Hexagonal LuNi3Al2 from first principles

The starting structure is that of LaRh3Si2 (Imma), with Rh replaced by Ni, Si replaced by Al, and La replaced by Lu.

VASP relaxed the atoms and the lattice in PBE, with PBE PAW potentials (Al, Ni_pv, Lu_3), a 520 eV cutoff, Gaussian smearing of 0.1 eV and 6×6×6 k-points along the computed cell's own vectors. The spins are collinear and spin–orbit coupling is left out, so no moment has an orbital part. An atom's moment is the part within a sphere round it, so the atoms' moments needn't add up to the cell's.

Computing times, on virtual CPUs of a shared Intel Xeon server
Method | k-points | Work | Runs | Total CPU time
PBE (VASP) | 6×6×6 | 1 cell of 12 atoms, relaxed | 7 | 5.3 h
A total includes any relaxation, mostly from another method's geometry, and further runs for band edges, spin states, other properties or references, whose cells and meshes can differ.

A machine-learned potential finds that the relaxed structure, once disturbed, distorts and gains about 15 meV per atom or more. The PBE formation energy is against the pure elements, each relaxed by the same method, and has no fitted corrections. In a test on known compounds, such values lay typically 0.05 eV per atom from measured enthalpies, and over 0.18 in one case of ten. It doesn't show whether the crystal is stable against other compounds.

The crystal is hexagonal (P6/mmm). Its 12-atom cell in POSCAR format:
LuNi3Al2
1.0
-3.7877 4.4689 2.5801
3.7877 -4.4689 2.5801
3.7877 4.4689 -2.5801
Al Ni Lu
4 6 2
Direct
0.3333 0.25 0.0833
0.6667 0.75 0.9167
0.3333 0.75 0.5833
0.6667 0.25 0.4167
0.5 0.25 0.75
0 0.25 0.25
0.5 0.75 0.25
0 0.75 0.75
0.5 0 0
0.5 0.5 0.5
0 0.75 0.25
0 0.25 0.75

Spin moments in μB, in the same order of atoms:
PBE: 0.00 0.00 0.00 0.00 0.00 0.00 0.00 0.00 0.00 0.00 0.00 0.00

Net spin moment of the 12-atom cell: PBE gives 0.00 μB
Formation energy: PBE gives −0.597 eV/atom
Volume: PBE gives 14.56 Å³ per atom

In PBE the state given has no atom with a moment of 0.1 μB or more, and no gap or one of under 0.1 eV. Its spins started with sizes of 1.5 μB on Ni. The crystal was first relaxed from a start with parallel spins, and two other patterns of signs were then tried at that geometry. Both ended with much the same moments as the first. An order that wasn't tried may lie lower. The relaxation kept the symmetry of the atoms and their starting spins. Any distortions of under 0.02 Å were then averaged out. The crystal started in the space group Imma and ended in P6/mmm.